Relaxed structures: Ba2BiTaO6

Hydrostatic pressure was applied to Ba2BiTaO6. The atoms and the lattice relaxed at each pressure.

Ba2BiTaO6 (P4/mmm), unstable to distortion according to a learned potential, relaxed in PBE (VASP):
{"group": "P4/mmm", "cell": {"a": 4.321, "c": 8.697}, "sites": [["Ba", "2g", 0, 0, 0.2478], ["Bi", "1c", 0.5, 0.5, 0], ["O", "2e", 0, 0.5, 0.5], ["O", "2f", 0, 0.5, 0], ["O", "2h", 0.5, 0.5, 0.2775], ["Ta", "1d", 0.5, 0.5, 0.5]]}

Ba2BiTaO6 (P4/mmm), unstable to distortion according to a learned potential, relaxed in TPSS (VASP):
{"group": "P4/mmm", "cell": {"a": 4.308, "c": 8.631}, "sites": [["Ba", "2g", 0, 0, 0.2473], ["Bi", "1c", 0.5, 0.5, 0], ["O", "2e", 0, 0.5, 0.5], ["O", "2f", 0, 0.5, 0], ["O", "2h", 0.5, 0.5, 0.2759], ["Ta", "1d", 0.5, 0.5, 0.5]]}

Ba2BiTaO6 (P4/mmm), at 4 GPa, relaxed in PBE (VASP):
{"group": "P4/mmm", "cell": {"a": 4.279, "c": 8.595}, "sites": [["Ba", "2g", 0, 0, 0.2472], ["Bi", "1c", 0.5, 0.5, 0], ["O", "2e", 0, 0.5, 0.5], ["O", "2f", 0, 0.5, 0], ["O", "2h", 0.5, 0.5, 0.2757], ["Ta", "1d", 0.5, 0.5, 0.5]]}

Ba2BiTaO6 (P4/mmm), at 4 GPa, relaxed in TPSS (VASP):
{"group": "P4/mmm", "cell": {"a": 4.269, "c": 8.535}, "sites": [["Ba", "2g", 0, 0, 0.2473], ["Bi", "1c", 0.5, 0.5, 0], ["O", "2e", 0, 0.5, 0.5], ["O", "2f", 0, 0.5, 0], ["O", "2h", 0.5, 0.5, 0.2743], ["Ta", "1d", 0.5, 0.5, 0.5]]}

Ba2BiTaO6 (P4/mmm), at 4 GPa, relaxed in LDA (SIESTA):
{"group": "P4/mmm", "cell": {"a": 4.211, "c": 8.422}, "sites": [["Ba", "2g", 0, 0, 0.2475], ["Bi", "1c", 0.5, 0.5, 0], ["O", "2e", 0, 0.5, 0.5], ["O", "2f", 0, 0.5, 0], ["O", "2h", 0.5, 0.5, 0.2748], ["Ta", "1d", 0.5, 0.5, 0.5]]}

Ba2BiTaO6 (P4/mmm), at 8 GPa, relaxed in PBE (VASP):
{"group": "P4/mmm", "cell": {"a": 4.242, "c": 8.505}, "sites": [["Ba", "2g", 0, 0, 0.2476], ["Bi", "1c", 0.5, 0.5, 0], ["O", "2e", 0, 0.5, 0.5], ["O", "2f", 0, 0.5, 0], ["O", "2h", 0.5, 0.5, 0.2741], ["Ta", "1d", 0.5, 0.5, 0.5]]}

Ba2BiTaO6 (P4/mmm), at 8 GPa, relaxed in TPSS (VASP):
{"group": "P4/mmm", "cell": {"a": 4.232, "c": 8.452}, "sites": [["Ba", "2g", 0, 0, 0.2486], ["Bi", "1c", 0.5, 0.5, 0], ["O", "2e", 0, 0.5, 0.5], ["O", "2f", 0, 0.5, 0], ["O", "2h", 0.5, 0.5, 0.2728], ["Ta", "1d", 0.5, 0.5, 0.5]]}

Ba2BiTaO6 (P4/mmm), at 8 GPa, relaxed in LDA (SIESTA):
{"group": "P4/mmm", "cell": {"a": 4.178, "c": 8.349}, "sites": [["Ba", "2g", 0, 0, 0.2482], ["Bi", "1c", 0.5, 0.5, 0], ["O", "2e", 0, 0.5, 0.5], ["O", "2f", 0, 0.5, 0], ["O", "2h", 0.5, 0.5, 0.2735], ["Ta", "1d", 0.5, 0.5, 0.5]]}

Ba2BiTaO6 (P4/mmm), at 16 GPa, relaxed in PBE (VASP):
{"group": "P4/mmm", "cell": {"a": 4.176, "c": 8.354}, "sites": [["Ba", "2g", 0, 0, 0.2497], ["Bi", "1c", 0.5, 0.5, 0], ["O", "2e", 0, 0.5, 0.5], ["O", "2f", 0, 0.5, 0], ["O", "2h", 0.5, 0.5, 0.2713], ["Ta", "1d", 0.5, 0.5, 0.5]]}

Ba2BiTaO6 (P4/mmm), at 16 GPa, relaxed in TPSS (VASP):
{"group": "P4/mmm", "cell": {"a": 4.17, "c": 8.314}, "sites": [["Ba", "2g", 0, 0, 0.2506], ["Bi", "1c", 0.5, 0.5, 0], ["O", "2e", 0, 0.5, 0.5], ["O", "2f", 0, 0.5, 0], ["O", "2h", 0.5, 0.5, 0.2704], ["Ta", "1d", 0.5, 0.5, 0.5]]}

Ba2BiTaO6 (P4/mmm), at 16 GPa, relaxed in LDA (SIESTA):
{"group": "P4/mmm", "cell": {"a": 4.121, "c": 8.223}, "sites": [["Ba", "2g", 0, 0, 0.25], ["Bi", "1c", 0.5, 0.5, 0], ["O", "2e", 0, 0.5, 0.5], ["O", "2f", 0, 0.5, 0], ["O", "2h", 0.5, 0.5, 0.2714], ["Ta", "1d", 0.5, 0.5, 0.5]]}
